Orthorhombic RbCdVF6 from first principles

The starting structure is that of RbMgCoF6 (Imma), with Co replaced by V, and Mg replaced by Cd.

VASP relaxed the atoms and the lattice in PBE+U, with PBE PAW potentials (F, V_pv, Rb_sv, Cd), a 520 eV cutoff, Gaussian smearing of 0.05 eV, U = 3.25 eV on V d and 4×4×4 k-points along the computed cell's own vectors. r2SCAN was run once at that geometry, with no U, from the same starting spins. The spins are collinear and spin–orbit coupling is left out, so no moment has an orbital part. An atom's moment is the part within a sphere round it, so the atoms' moments needn't add up to the cell's. In a test, such moments on V to Ni lay typically 0.2 to 0.4 μB from measured ordered moments. In a test, a search of spin orders like the one below ended with antiparallel spins for three in four known antiferromagnets, and with parallel ones for seven in eight ferromagnets.

Computing times, on virtual CPUs of a shared server
Method | k-points | Work | Runs | Total CPU time
PBE+U (VASP) | 4×4×4 | 1 cell of 18 atoms, relaxed | 5 | 20 h
r2SCAN (VASP) | 4×4×4 | 1 cell of 18 atoms, fixed geometry | 1 | 3 h
A total includes any relaxation, mostly from another method's geometry, and further runs for band edges, spin states, other properties or references, whose cells and meshes can differ.

The PBE+U formation energy is against the pure elements, each relaxed by the same method but with no U on V. It includes the fitted corrections of Wang et al. (2021) that the Materials Project uses: −0.462 eV for each F and −1.700 eV for each V. In a test on known compounds, such values lay typically 0.05 eV per atom from measured enthalpies, and over 0.18 in one case of ten. It doesn't show whether the crystal is stable against other compounds.

The crystal is orthorhombic (Imma). Its 18-atom cell in fractional coordinates:
a, b, c = 7.677, 7.677, 7.677 Å; α, β, γ = 120.25°, 118.39°, 91.19°
F 0.7764 0.0264 0.75
F 0.3962 0.6462 0.75
F 0.8536 0.6908 0.7995
F 0.3913 0.0541 0.7005
F 0.8536 0.0541 0.1628
F 0.3913 0.6908 0.3372
F 0.2236 0.9736 0.25
F 0.6038 0.3538 0.25
F 0.1464 0.3092 0.2005
F 0.6087 0.9459 0.2995
F 0.1464 0.9459 0.8372
F 0.6087 0.3092 0.6628
V 0.5 0 0.5
V 0 0 0
Rb 0.8777 0.6277 0.25
Rb 0.1223 0.3723 0.75
Cd 0.5 0 0
Cd 0.5 0.5 0.5

Spin moments in μB, in the same order of atoms:
PBE+U: 0.00 0.00 0.00 0.00 0.00 0.00 0.00 0.00 0.00 0.00 0.00 0.00 1.89 −1.89 0.00 0.00 0.00 0.00
r2SCAN: 0.00 0.00 0.00 0.00 0.00 0.00 0.00 0.00 0.00 0.00 0.00 0.00 1.85 −1.85 0.00 0.00 0.00 0.00

Property | Method and value
Net spin moment of the 18-atom cell | PBE+U gives 0.00 μB, r2SCAN gives 0.00 μB
Formation energy | PBE+U gives −2.975 eV/atom
Volume | PBE+U gives 17.95 Å³ per atom

In PBE+U the state given has antiparallel spins that cancel, and a gap at the computed k-points. Its spins started with sizes of 3 μB on V. The crystal was first relaxed from a start with parallel spins, and one other pattern of signs was then tried at that geometry. That lay 6 meV per atom of V below the first state, so it was relaxed in its turn and is the one given. The first had parallel spins, with a net moment of 4.00 μB for this cell. So small a difference leaves the true order open. The relaxation kept the symmetry of the atoms and their starting spins. Any distortions of under 0.02 Å were then averaged out.